Relaxed structures: LaCoC2

In LaCoC2, one Co atom in 8 was replaced by Ni, Ru or Rh. All runs used one cell of 32 atoms, in which the atoms and the lattice relaxed.

LaCoC2 (Amm2), relaxed in r2SCAN:
{"group": "Amm2", "cell": {"a": 3.937, "b": 4.529, "c": 6.108}, "sites": [["C", "4e", 0.5, 0.1513, 0.3087], ["Co", "2b", 0.5, 0, 0.6134], ["La", "2a", 0, 0, 0.0006]]}

LaCoC2 (Amm2), relaxed in r2SCAN+rVV10:
{"group": "Amm2", "cell": {"a": 3.921, "b": 4.519, "c": 6.091}, "sites": [["C", "4e", 0.5, 0.1517, 0.3086], ["Co", "2b", 0.5, 0, 0.6134], ["La", "2a", 0, 0, 0.0008]]}

LaCoC2 (Amm2), relaxed in HISS:
{"group": "Amm2", "cell": {"a": 3.823, "b": 4.495, "c": 6.215}, "sites": [["C", "4e", 0.5, 0.15, 0.3136], ["Co", "2b", 0.5, 0, 0.6083], ["La", "2a", 0, 0, 0.9958]]}

LaCoC2 (Amm2), relaxed in HSE06:
{"group": "Amm2", "cell": {"a": 3.851, "b": 4.509, "c": 6.18}, "sites": [["C", "4e", 0.5, 0.1507, 0.3122], ["Co", "2b", 0.5, 0, 0.6102], ["La", "2a", 0, 0, 0.9968]]}

Ni substituting for Co in LaCoC2 (Amm2), 1 in 8, relaxed in r2SCAN:
{"group": "Imm2", "cell": {"a": 7.851, "b": 9.07, "c": 12.255}, "sites": [["C", "4d", 0, 0.0756, 0.0949], ["C", "4d", 0, 0.0758, 0.5951], ["C", "4d", 0, 0.1734, 0.3463], ["C", "4d", 0, 0.1746, 0.8448], ["C", "4d", 0, 0.3239, 0.3441], ["C", "4d", 0, 0.3257, 0.8451], ["C", "4d", 0, 0.4243, 0.095], ["C", "4d", 0, 0.4254, 0.5982], ["Co", "2a", 0, 0, 0.4439], ["Co", "2a", 0, 0, 0.9431], ["Co", "2b", 0, 0.5, 0.9437], ["Co", "4d", 0, 0.2494, 0.1935], ["Co", "4d", 0, 0.25, 0.6932], ["La", "4c", 0.2482, 0, 0.7481], ["La", "4c", 0.249, 0, 0.251], ["La", "8e", 0.2481, 0.2502, 0.0005], ["Ni", "2b", 0, 0.5, 0.4435]]}

Ni substituting for Co in LaCoC2 (Amm2), 1 in 8, relaxed in PBEsol:
{"group": "Imm2", "cell": {"a": 7.775, "b": 9.045, "c": 12.065}, "sites": [["C", "4d", 0, 0.0761, 0.0957], ["C", "4d", 0, 0.0763, 0.596], ["C", "4d", 0, 0.1732, 0.3471], ["C", "4d", 0, 0.1739, 0.8456], ["C", "4d", 0, 0.3247, 0.3447], ["C", "4d", 0, 0.3262, 0.846], ["C", "4d", 0, 0.4238, 0.0958], ["C", "4d", 0, 0.4247, 0.5989], ["Co", "2a", 0, 0, 0.443], ["Co", "2a", 0, 0, 0.9422], ["Co", "2b", 0, 0.5, 0.9427], ["Co", "4d", 0, 0.2495, 0.1925], ["Co", "4d", 0, 0.2502, 0.6924], ["La", "4c", 0.2485, 0, 0.7476], ["La", "4c", 0.2491, 0, 0.2503], ["La", "8e", 0.2484, 0.25, 0.9998], ["Ni", "2b", 0, 0.5, 0.4427]]}

Ni substituting for Co in LaCoC2 (Amm2), 1 in 8, relaxed in r2SCAN+rVV10:
{"group": "Imm2", "cell": {"a": 7.819, "b": 9.051, "c": 12.221}, "sites": [["C", "4d", 0, 0.0758, 0.095], ["C", "4d", 0, 0.076, 0.5952], ["C", "4d", 0, 0.1733, 0.3464], ["C", "4d", 0, 0.1744, 0.8449], ["C", "4d", 0, 0.3242, 0.3442], ["C", "4d", 0, 0.3259, 0.8452], ["C", "4d", 0, 0.4241, 0.0951], ["C", "4d", 0, 0.4252, 0.5982], ["Co", "2a", 0, 0, 0.4439], ["Co", "2a", 0, 0, 0.9431], ["Co", "2b", 0, 0.5, 0.9436], ["Co", "4d", 0, 0.2494, 0.1935], ["Co", "4d", 0, 0.25, 0.6932], ["La", "4c", 0.2483, 0, 0.748], ["La", "4c", 0.249, 0, 0.2508], ["La", "8e", 0.2482, 0.2502, 0.0003], ["Ni", "2b", 0, 0.5, 0.4435]]}

Ni substituting for Co in LaCoC2 (Amm2), 1 in 8, relaxed in HISS:
{"group": "Imm2", "cell": {"a": 7.642, "b": 9.016, "c": 12.425}, "sites": [["C", "4d", 0, 0.0748, 0.0927], ["C", "4d", 0, 0.0751, 0.5927], ["C", "4d", 0, 0.1744, 0.3442], ["C", "4d", 0, 0.1756, 0.8421], ["C", "4d", 0, 0.3237, 0.3433], ["C", "4d", 0, 0.3252, 0.8423], ["C", "4d", 0, 0.4251, 0.0931], ["C", "4d", 0, 0.4267, 0.5961], ["Co", "2a", 0, 0, 0.4461], ["Co", "2a", 0, 0, 0.9452], ["Co", "2b", 0, 0.5, 0.9456], ["Co", "4d", 0, 0.2498, 0.1961], ["Co", "4d", 0, 0.2501, 0.6948], ["La", "4c", 0.2479, 0, 0.7501], ["La", "4c", 0.2479, 0, 0.2533], ["La", "8e", 0.247, 0.2515, 0.0025], ["Ni", "2b", 0, 0.5, 0.4463]]}

Ni substituting for Co in LaCoC2 (Amm2), 1 in 8, relaxed in HSE06:
{"group": "Imm2", "cell": {"a": 7.695, "b": 9.044, "c": 12.36}, "sites": [["C", "4d", 0, 0.0752, 0.0934], ["C", "4d", 0, 0.0754, 0.5935], ["C", "4d", 0, 0.1738, 0.3448], ["C", "4d", 0, 0.1751, 0.843], ["C", "4d", 0, 0.3237, 0.3435], ["C", "4d", 0, 0.3255, 0.8432], ["C", "4d", 0, 0.4247, 0.0936], ["C", "4d", 0, 0.4261, 0.597], ["Co", "2a", 0, 0, 0.4451], ["Co", "2a", 0, 0, 0.9442], ["Co", "2b", 0, 0.5, 0.9447], ["Co", "4d", 0, 0.2496, 0.1949], ["Co", "4d", 0, 0.2501, 0.694], ["La", "4c", 0.2478, 0, 0.7496], ["La", "4c", 0.2483, 0, 0.2528], ["La", "8e", 0.2474, 0.2509, 0.0022], ["Ni", "2b", 0, 0.5, 0.4452]]}

Ru substituting for Co in LaCoC2 (Amm2), 1 in 8, relaxed in r2SCAN:
{"group": "Imm2", "cell": {"a": 7.923, "b": 9.108, "c": 12.261}, "sites": [["C", "4d", 0, 0.0751, 0.0953], ["C", "4d", 0, 0.0755, 0.5957], ["C", "4d", 0, 0.1679, 0.3425], ["C", "4d", 0, 0.1741, 0.8472], ["C", "4d", 0, 0.3172, 0.3428], ["C", "4d", 0, 0.3248, 0.847], ["C", "4d", 0, 0.4239, 0.6034], ["C", "4d", 0, 0.4245, 0.0961], ["Co", "2a", 0, 0, 0.4436], ["Co", "2a", 0, 0, 0.9429], ["Co", "2b", 0, 0.5, 0.9437], ["Co", "4d", 0, 0.2482, 0.6951], ["Co", "4d", 0, 0.2495, 0.1898], ["La", "4c", 0.2472, 0, 0.7483], ["La", "4c", 0.2493, 0.5, 0.7504], ["La", "8e", 0.25, 0.2515, 0.9994], ["Ru", "2b", 0, 0.5, 0.4397]]}

Ru substituting for Co in LaCoC2 (Amm2), 1 in 8, relaxed in PBEsol:
{"group": "Imm2", "cell": {"a": 7.839, "b": 9.081, "c": 12.087}, "sites": [["C", "4d", 0, 0.0756, 0.0956], ["C", "4d", 0, 0.076, 0.5966], ["C", "4d", 0, 0.168, 0.3435], ["C", "4d", 0, 0.1737, 0.8481], ["C", "4d", 0, 0.3186, 0.3426], ["C", "4d", 0, 0.3254, 0.8475], ["C", "4d", 0, 0.4233, 0.605], ["C", "4d", 0, 0.424, 0.0964], ["Co", "2a", 0, 0, 0.4427], ["Co", "2a", 0, 0, 0.9416], ["Co", "2b", 0, 0.5, 0.9426], ["Co", "4d", 0, 0.2475, 0.6943], ["Co", "4d", 0, 0.2495, 0.1891], ["La", "4c", 0.2485, 0, 0.7477], ["La", "4c", 0.2498, 0.5, 0.7498], ["La", "8e", 0.25, 0.2516, 0.9987], ["Ru", "2b", 0, 0.5, 0.4406]]}

Ru substituting for Co in LaCoC2 (Amm2), 1 in 8, relaxed in r2SCAN+rVV10:
{"group": "Imm2", "cell": {"a": 7.888, "b": 9.089, "c": 12.232}, "sites": [["C", "4d", 0, 0.0753, 0.0952], ["C", "4d", 0, 0.0757, 0.5958], ["C", "4d", 0, 0.1678, 0.3426], ["C", "4d", 0, 0.1739, 0.8473], ["C", "4d", 0, 0.3175, 0.3426], ["C", "4d", 0, 0.325, 0.847], ["C", "4d", 0, 0.4237, 0.6037], ["C", "4d", 0, 0.4243, 0.096], ["Co", "2a", 0, 0, 0.4436], ["Co", "2a", 0, 0, 0.9428], ["Co", "2b", 0, 0.5, 0.9436], ["Co", "4d", 0, 0.2481, 0.6951], ["Co", "4d", 0, 0.2495, 0.1898], ["La", "4c", 0.2475, 0, 0.7482], ["La", "4c", 0.2494, 0.5, 0.7503], ["La", "8e", 0.25, 0.2485, 0.4993], ["Ru", "2b", 0, 0.5, 0.44]]}

Ru substituting for Co in LaCoC2 (Amm2), 1 in 8, relaxed in HISS:
{"group": "Imm2", "cell": {"a": 7.744, "b": 9.067, "c": 12.388}, "sites": [["C", "4d", 0, 0.0747, 0.0943], ["C", "4d", 0, 0.0752, 0.5922], ["C", "4d", 0, 0.1659, 0.3414], ["C", "4d", 0, 0.1763, 0.8428], ["C", "4d", 0, 0.3126, 0.3505], ["C", "4d", 0, 0.3254, 0.8432], ["C", "4d", 0, 0.4252, 0.0955], ["C", "4d", 0, 0.426, 0.5946], ["Co", "2a", 0, 0, 0.4467], ["Co", "2a", 0, 0, 0.9459], ["Co", "2b", 0, 0.5, 0.9476], ["Co", "4d", 0, 0.2495, 0.6947], ["Co", "4d", 0, 0.2507, 0.1949], ["La", "4c", 0.2375, 0, 0.749], ["La", "4c", 0.2489, 0.5, 0.7532], ["La", "8e", 0.2464, 0.2537, 0.0024], ["Ru", "2b", 0, 0.5, 0.4323]]}

Ru substituting for Co in LaCoC2 (Amm2), 1 in 8, relaxed in HSE06:
{"group": "Imm2", "cell": {"a": 7.804, "b": 9.089, "c": 12.31}, "sites": [["C", "4d", 0, 0.0751, 0.0956], ["C", "4d", 0, 0.0757, 0.593], ["C", "4d", 0, 0.1655, 0.3416], ["C", "4d", 0, 0.1756, 0.8439], ["C", "4d", 0, 0.313, 0.3496], ["C", "4d", 0, 0.3256, 0.8444], ["C", "4d", 0, 0.4246, 0.0961], ["C", "4d", 0, 0.4252, 0.596], ["Co", "2a", 0, 0, 0.4457], ["Co", "2a", 0, 0, 0.9454], ["Co", "2b", 0, 0.5, 0.9467], ["Co", "4d", 0, 0.2494, 0.694], ["Co", "4d", 0, 0.2509, 0.1934], ["La", "4c", 0.2382, 0, 0.7486], ["La", "4c", 0.2482, 0.5, 0.7526], ["La", "8e", 0.247, 0.2535, 0.0018], ["Ru", "2b", 0, 0.5, 0.4323]]}

Rh substituting for Co in LaCoC2 (Amm2), 1 in 8, relaxed in r2SCAN:
{"group": "Imm2", "cell": {"a": 7.847, "b": 9.103, "c": 12.373}, "sites": [["C", "4d", 0, 0.0751, 0.0931], ["C", "4d", 0, 0.0754, 0.596], ["C", "4d", 0, 0.1691, 0.3433], ["C", "4d", 0, 0.1738, 0.847], ["C", "4d", 0, 0.3175, 0.337], ["C", "4d", 0, 0.3244, 0.847], ["C", "4d", 0, 0.4246, 0.6063], ["C", "4d", 0, 0.4247, 0.0946], ["Co", "2a", 0, 0, 0.4442], ["Co", "2a", 0, 0, 0.9423], ["Co", "2b", 0, 0.5, 0.9437], ["Co", "4d", 0, 0.2478, 0.1889], ["Co", "4d", 0, 0.2481, 0.6962], ["La", "4c", 0.2493, 0, 0.7488], ["La", "4c", 0.2496, 0, 0.2513], ["La", "8e", 0.2498, 0.2496, 0.5003], ["Rh", "2b", 0, 0.5, 0.4439]]}

Rh substituting for Co in LaCoC2 (Amm2), 1 in 8, relaxed in PBEsol:
{"group": "Imm2", "cell": {"a": 7.774, "b": 9.079, "c": 12.175}, "sites": [["C", "4d", 0, 0.0756, 0.094], ["C", "4d", 0, 0.076, 0.5969], ["C", "4d", 0, 0.1688, 0.3443], ["C", "4d", 0, 0.1736, 0.8478], ["C", "4d", 0, 0.3184, 0.3381], ["C", "4d", 0, 0.3253, 0.8477], ["C", "4d", 0, 0.4238, 0.6065], ["C", "4d", 0, 0.4241, 0.0955], ["Co", "2a", 0, 0, 0.4435], ["Co", "2a", 0, 0, 0.9413], ["Co", "2b", 0, 0.5, 0.9427], ["Co", "4d", 0, 0.2479, 0.6952], ["Co", "4d", 0, 0.2481, 0.1883], ["La", "4c", 0.2494, 0, 0.7481], ["La", "4c", 0.2495, 0, 0.2506], ["La", "8e", 0.2498, 0.2492, 0.4996], ["Rh", "2b", 0, 0.5, 0.4432]]}

Rh substituting for Co in LaCoC2 (Amm2), 1 in 8, relaxed in r2SCAN+rVV10:
{"group": "Imm2", "cell": {"a": 7.814, "b": 9.084, "c": 12.338}, "sites": [["C", "4d", 0, 0.0753, 0.0932], ["C", "4d", 0, 0.0756, 0.5961], ["C", "4d", 0, 0.1689, 0.3434], ["C", "4d", 0, 0.1736, 0.8471], ["C", "4d", 0, 0.3177, 0.3372], ["C", "4d", 0, 0.3246, 0.847], ["C", "4d", 0, 0.4243, 0.6063], ["C", "4d", 0, 0.4244, 0.0947], ["Co", "2a", 0, 0, 0.4442], ["Co", "2a", 0, 0, 0.9423], ["Co", "2b", 0, 0.5, 0.9437], ["Co", "4d", 0, 0.2478, 0.189], ["Co", "4d", 0, 0.248, 0.6962], ["La", "4c", 0.2494, 0, 0.7487], ["La", "4c", 0.2496, 0, 0.2512], ["La", "8e", 0.2497, 0.2496, 0.5002], ["Rh", "2b", 0, 0.5, 0.4439]]}

Rh substituting for Co in LaCoC2 (Amm2), 1 in 8, relaxed in HISS:
{"group": "Imm2", "cell": {"a": 7.638, "b": 9.037, "c": 12.559}, "sites": [["C", "4d", 0, 0.0745, 0.091], ["C", "4d", 0, 0.0746, 0.5929], ["C", "4d", 0, 0.1707, 0.3405], ["C", "4d", 0, 0.1741, 0.8442], ["C", "4d", 0, 0.3184, 0.3367], ["C", "4d", 0, 0.3234, 0.8438], ["C", "4d", 0, 0.4254, 0.0925], ["C", "4d", 0, 0.4258, 0.6038], ["Co", "2a", 0, 0, 0.4459], ["Co", "2a", 0, 0, 0.9451], ["Co", "2b", 0, 0.5, 0.946], ["Co", "4d", 0, 0.2476, 0.1924], ["Co", "4d", 0, 0.2486, 0.6982], ["La", "4c", 0.2493, 0, 0.2535], ["La", "4c", 0.2494, 0, 0.7513], ["La", "8e", 0.2491, 0.251, 0.0026], ["Rh", "2b", 0, 0.5, 0.4457]]}

Rh substituting for Co in LaCoC2 (Amm2), 1 in 8, relaxed in HSE06:
{"group": "Imm2", "cell": {"a": 7.69, "b": 9.067, "c": 12.491}, "sites": [["C", "4d", 0, 0.0748, 0.0916], ["C", "4d", 0, 0.075, 0.5938], ["C", "4d", 0, 0.17, 0.3413], ["C", "4d", 0, 0.1738, 0.8451], ["C", "4d", 0, 0.3183, 0.3369], ["C", "4d", 0, 0.3238, 0.8448], ["C", "4d", 0, 0.4251, 0.0932], ["C", "4d", 0, 0.4252, 0.6046], ["Co", "2a", 0, 0, 0.4451], ["Co", "2a", 0, 0, 0.944], ["Co", "2b", 0, 0.5, 0.945], ["Co", "4d", 0, 0.2476, 0.1911], ["Co", "4d", 0, 0.2485, 0.6974], ["La", "4c", 0.2493, 0, 0.7507], ["La", "4c", 0.2495, 0, 0.253], ["La", "8e", 0.2495, 0.2508, 0.0022], ["Rh", "2b", 0, 0.5, 0.4449]]}
